Relaxed structures from a DFT study of In on Hf's site in HfO2 (P21/c)

They can include metastable forms, forms that only their symmetry keeps from distorting, and reference structures, such as a clean host or a free molecule. Many lattices were held, and may come from another functional.

A supercell with the defect (23 Hf, 1 In and 48 O atoms, charge -1), relaxed in r2SCAN:
72
Lattice="5.95 -5.1583 -5.2013 5.95 5.1583 -5.2013 9.3195 0 5.1823" pbc="T T T"
In 12.809 0.17 -8.881
O 11.171 1.349 -7.88
O 11.676 -1.385 -7.681
O 8.416 0.841 -6.98
O 13.548 0.858 -6.902
Hf 10.163 -0.21 -6.734
Hf 15.246 -0.219 -6.723
Hf 7.273 -2.804 -6.279
Hf 7.26 2.371 -6.28
O 8.998 -1.725 -6.037
O 14.082 -1.744 -6.025
O 8.993 3.42 -6.026
O 10.798 1.234 -5.308
O 15.887 1.255 -5.311
O 11.297 -1.254 -5.095
O 16.378 -1.251 -5.101
O 6.2 -1.237 -5.099
O 6.166 3.883 -5.139
O 7.997 -3.368 -4.41
O 7.993 1.735 -4.386
O 13.075 1.751 -4.363
Hf 9.705 -2.369 -4.136
Hf 14.813 -2.37 -4.134
Hf 9.734 2.79 -4.126
Hf 14.808 2.799 -4.133
Hf 6.836 0.215 -3.69
Hf 11.926 0.211 -3.692
Hf 17.016 0.22 -3.693
O 8.573 -0.829 -3.429
O 13.652 -0.849 -3.436
O 18.73 -0.848 -3.449
O 8.658 4.288 -3.399
O 10.364 -3.822 -2.715
O 5.266 1.306 -2.721
O 10.361 1.329 -2.716
O 15.44 1.334 -2.722
O 5.789 -1.333 -2.501
O 10.861 -1.325 -2.497
O 15.942 -1.332 -2.51
O 10.909 3.822 -2.492
O 12.652 -4.306 -1.797
O 2.486 0.839 -1.789
O 7.568 0.85 -1.79
O 12.658 0.845 -1.793
Hf 4.208 -0.228 -1.529
Hf 9.292 -0.214 -1.531
Hf 14.383 -0.22 -1.532
Hf 6.411 -2.811 -1.093
Hf 11.498 -2.792 -1.092
Hf 6.401 2.358 -1.085
Hf 11.502 2.362 -1.096
O 8.132 -1.72 -0.823
O 13.209 -1.717 -0.835
O 13.209 3.433 -0.838
O 14.968 -3.862 -0.197
O 4.841 1.242 -0.118
O 9.931 1.247 -0.127
O 15.014 1.245 -0.129
O 5.343 -1.251 0.096
O 10.432 -1.247 0.092
O 12.227 -3.426 0.804
O 7.137 1.726 0.817
O 12.231 1.724 0.8
Hf 13.976 -2.39 1.061
Hf 13.953 2.799 1.06
Hf 5.969 0.21 1.514
Hf 11.078 0.207 1.499
O 12.799 -0.864 1.763
O 7.706 -0.838 1.764
O 9.514 1.321 2.454
O 10.005 -1.333 2.679
Hf 8.434 -0.207 3.665

A supercell with the defect (47 Hf, 1 In and 96 O atoms, charge -1), relaxed in r2SCAN:
144
Lattice="-4.2297 10.3166 -5.1886 -4.2297 -10.3166 -5.1886 -6.8102 0 10.3962" pbc="T T T"
In -7.554 0.171 -8.855
O -8.688 -1.385 -7.655
O -6.84 -4.307 -6.971
O -6.814 0.86 -6.874
Hf -10.197 -0.209 -6.706
Hf -8.005 -2.8 -6.267
Hf -8 2.351 -6.268
O -6.28 -1.741 -5.998
O -6.281 3.442 -5.996
O -4.534 -9.02 -5.363
O -4.478 -3.903 -5.298
O -9.573 1.245 -5.273
O -4.467 1.256 -5.286
O -4.481 6.4 -5.3
O -9.07 -1.249 -5.067
O -7.271 -3.434 -4.36
O -7.277 6.885 -4.372
O -7.288 1.754 -4.336
Hf -5.526 -7.546 -4.107
Hf -10.635 -2.364 -4.104
Hf -5.55 -2.364 -4.11
Hf -5.551 2.795 -4.107
Hf -5.551 7.957 -4.111
Hf -8.424 -4.952 -3.666
Hf -3.342 -4.943 -3.675
Hf -8.436 0.218 -3.663
Hf -3.344 0.219 -3.673
Hf -8.433 5.373 -3.67
Hf -3.342 5.373 -3.678
O -6.706 -6.019 -3.404
O -11.795 -0.852 -3.4
O -6.711 -0.845 -3.41
O -6.71 4.313 -3.406
O -4.963 -8.966 -2.66
O -9.993 -3.831 -2.698
O -4.911 -3.83 -2.702
O -10.003 1.331 -2.685
O -4.919 1.327 -2.7
O -4.914 6.463 -2.709
O -4.396 -6.483 -2.486
O -9.502 -1.332 -2.475
O -4.418 -1.331 -2.486
O -9.498 3.827 -2.478
O -4.414 3.821 -2.485
O -7.699 -4.317 -1.768
O -2.611 -4.302 -1.778
O -12.789 0.844 -1.769
O -7.709 0.84 -1.759
O -2.622 0.852 -1.784
O -7.702 6.006 -1.77
Hf -5.971 -5.382 -1.516
Hf -11.07 -0.219 -1.499
Hf -5.979 -0.214 -1.512
Hf -5.976 4.943 -1.514
Hf -8.86 -2.799 -1.072
Hf -3.777 -2.794 -1.078
Hf -8.867 2.363 -1.064
Hf -3.771 2.366 -1.073
Hf -8.858 7.524 -1.068
O -7.137 -6.892 -0.81
O -12.227 -1.735 -0.805
O -7.136 -1.737 -0.816
O -2.076 -1.717 -0.818
O -7.14 3.424 -0.813
O -2.066 3.445 -0.812
O -7.141 8.586 -0.806
O -10.415 -3.923 -0.104
O -5.344 -3.91 -0.105
O -10.427 1.244 -0.092
O -5.344 1.249 -0.104
O -10.427 6.408 -0.095
O -5.338 6.405 -0.105
O -9.927 -6.413 0.121
O -4.846 -6.403 0.114
O -9.923 -1.255 0.117
O -4.848 -1.247 0.112
O -9.925 3.911 0.118
O -4.846 3.91 0.114
O -8.128 -8.585 0.828
O -13.219 -3.434 0.828
O -8.131 -3.427 0.829
O -8.132 1.73 0.83
O -3.049 1.733 0.822
O -13.223 1.793 0.811
O -8.129 6.884 0.827
Hf -6.403 -7.524 1.088
Hf -11.487 -2.368 1.097
Hf -6.407 -2.365 1.085
Hf -11.516 2.787 1.088
Hf -6.41 2.792 1.084
Hf -9.29 -4.948 1.529
Hf -9.298 0.21 1.534
Hf -4.202 0.216 1.521
Hf -9.296 5.372 1.531
O -7.563 -6.003 1.782
O -12.564 -0.871 1.821
O -2.493 -0.852 1.78
O -7.562 -0.844 1.781
O -12.646 4.333 1.789
O -7.569 4.308 1.785
O -10.855 -3.832 2.502
O -5.766 -3.827 2.492
O -10.848 1.336 2.509
O -5.771 1.331 2.491
O -10.856 6.496 2.502
O -10.362 -6.486 2.716
O -10.309 -1.335 2.73
O -5.272 -1.333 2.709
O -10.359 3.834 2.724
O -5.271 3.825 2.711
O -10.357 8.99 2.703
O -8.555 -4.306 3.422
O -3.484 0.838 3.424
O -8.552 0.854 3.424
O -8.558 6.007 3.423
Hf -11.929 -5.377 3.694
Hf -6.832 -5.373 3.685
Hf -11.926 -0.218 3.698
Hf -6.834 -0.214 3.68
Hf -11.928 4.944 3.691
Hf -6.838 4.943 3.681
Hf -9.723 -7.961 4.132
Hf -9.717 -2.794 4.125
Hf -9.722 2.366 4.126
Hf -4.63 2.361 4.117
Hf -9.73 7.532 4.128
O -7.989 -6.881 4.369
O -7.99 -1.73 4.385
O -7.996 3.43 4.385
O -6.194 1.247 5.084
O -10.796 -6.392 5.31
O -10.791 -1.249 5.319
O -5.696 -1.249 5.304
O -10.786 3.907 5.317
O -10.829 9.037 5.269
O -8.988 -3.424 6.023
O -8.982 1.726 6.02
Hf -7.265 -2.359 6.282
Hf -7.263 2.793 6.282
Hf -5.06 0.214 6.713
O -8.433 -0.85 6.978
O -8.43 4.302 6.985
O -6.621 1.325 7.668
Hf -7.699 -0.208 8.88

A supercell with the defect (23 Hf, 1 In and 48 O atoms, charge -1), relaxed in HSE06:
72
Lattice="5.9533 -5.1465 -5.1997 5.9533 5.1465 -5.1997 9.3196 0 5.1751" pbc="T T T"
In 12.818 0.169 -8.877
O 11.185 1.342 -7.883
O 11.671 -1.382 -7.678
O 8.429 0.856 -6.995
O 13.564 0.872 -6.918
Hf 10.165 -0.209 -6.736
Hf 15.25 -0.219 -6.726
Hf 7.277 -2.798 -6.278
Hf 7.265 2.366 -6.277
O 8.991 -1.704 -6.021
O 14.077 -1.724 -6.011
O 8.987 3.428 -6.011
O 10.81 1.233 -5.311
O 15.9 1.254 -5.316
O 11.292 -1.253 -5.094
O 6.195 -1.236 -5.096
O 16.375 -1.249 -5.102
O 6.163 3.876 -5.134
O 8.009 -3.379 -4.428
O 8.006 1.715 -4.403
O 13.088 1.734 -4.38
Hf 9.705 -2.364 -4.139
Hf 14.815 -2.364 -4.139
Hf 9.735 2.783 -4.129
Hf 14.81 2.793 -4.138
Hf 6.839 0.214 -3.688
Hf 11.93 0.21 -3.693
Hf 17.021 0.221 -3.696
O 13.646 -0.862 -3.424
O 18.724 -0.86 -3.439
O 8.565 -0.843 -3.415
O 8.647 4.259 -3.384
O 10.374 -3.816 -2.721
O 5.275 1.301 -2.724
O 10.371 1.324 -2.721
O 15.451 1.329 -2.728
O 5.783 -1.329 -2.5
O 10.855 -1.32 -2.497
O 15.938 -1.326 -2.513
O 10.903 3.816 -2.493
O 12.664 -4.282 -1.816
O 2.496 0.853 -1.806
O 7.579 0.863 -1.807
O 12.67 0.857 -1.811
Hf 4.207 -0.228 -1.533
Hf 9.293 -0.214 -1.535
Hf 14.384 -0.219 -1.539
Hf 6.415 -2.805 -1.094
Hf 11.502 -2.785 -1.094
Hf 6.403 2.353 -1.086
Hf 11.506 2.357 -1.099
O 8.123 -1.701 -0.811
O 13.202 -1.698 -0.824
O 13.203 3.441 -0.828
O 14.976 -3.847 -0.209
O 4.85 1.242 -0.123
O 9.941 1.247 -0.134
O 15.025 1.245 -0.137
O 5.335 -1.249 0.096
O 10.425 -1.246 0.09
O 12.238 -3.432 0.783
O 7.147 1.708 0.798
O 12.243 1.706 0.779
Hf 13.977 -2.385 1.052
Hf 13.953 2.795 1.052
Hf 5.971 0.21 1.511
Hf 11.082 0.207 1.494
O 12.791 -0.877 1.77
O 7.698 -0.85 1.774
O 9.523 1.316 2.444
O 9.998 -1.327 2.675
Hf 8.433 -0.205 3.657

A supercell with the defect (23 Hf, 1 In and 48 O atoms, charge -1), relaxed in PBEsol:
72
Lattice="5.9388 -5.1564 -5.1834 5.9388 5.1564 -5.1834 9.2859 0 5.1461" pbc="T T T"
In 12.78 0.177 -8.853
O 11.139 1.351 -7.847
O 11.656 -1.387 -7.668
O 8.391 0.821 -6.939
O 13.506 0.835 -6.862
Hf 10.146 -0.217 -6.715
Hf 15.217 -0.224 -6.708
Hf 7.252 -2.807 -6.259
Hf 7.241 2.365 -6.259
O 14.059 -1.765 -6.033
O 8.988 -1.745 -6.036
O 8.983 3.4 -6.026
O 10.766 1.232 -5.287
O 15.84 1.252 -5.296
O 11.275 -1.25 -5.094
O 6.193 -1.233 -5.092
O 16.343 -1.248 -5.105
O 6.158 3.883 -5.13
O 7.965 -3.341 -4.38
O 7.965 1.757 -4.357
O 13.031 1.771 -4.342
Hf 9.687 -2.362 -4.129
Hf 14.779 -2.364 -4.135
Hf 9.716 2.794 -4.12
Hf 14.773 2.803 -4.133
Hf 6.815 0.221 -3.68
Hf 11.89 0.216 -3.689
Hf 16.966 0.226 -3.694
O 13.626 -0.829 -3.455
O 18.687 -0.83 -3.471
O 8.562 -0.807 -3.442
O 8.653 4.315 -3.415
O 10.33 -3.817 -2.705
O 5.247 1.309 -2.705
O 10.328 1.331 -2.707
O 15.392 1.336 -2.719
O 5.78 -1.335 -2.506
O 10.837 -1.327 -2.508
O 15.904 -1.334 -2.527
O 10.883 3.817 -2.503
O 12.606 -4.325 -1.787
O 2.47 0.82 -1.768
O 7.538 0.829 -1.774
O 12.614 0.826 -1.785
Hf 4.202 -0.233 -1.529
Hf 9.272 -0.22 -1.537
Hf 14.348 -0.225 -1.545
Hf 6.387 -2.814 -1.095
Hf 11.46 -2.795 -1.1
Hf 6.378 2.351 -1.088
Hf 11.463 2.355 -1.105
O 13.18 -1.735 -0.865
O 13.179 3.413 -0.868
O 8.118 -1.74 -0.847
O 14.918 -3.863 -0.207
O 4.82 1.24 -0.114
O 9.895 1.244 -0.13
O 14.964 1.242 -0.138
O 5.333 -1.248 0.079
O 10.406 -1.244 0.07
O 12.181 -3.405 0.801
O 7.104 1.746 0.821
O 12.184 1.741 0.796
Hf 13.939 -2.382 1.037
Hf 13.914 2.803 1.036
Hf 5.942 0.216 1.499
Hf 11.037 0.212 1.478
O 7.688 -0.818 1.727
O 12.767 -0.845 1.721
O 9.476 1.323 2.438
O 9.976 -1.334 2.644
Hf 8.408 -0.211 3.633
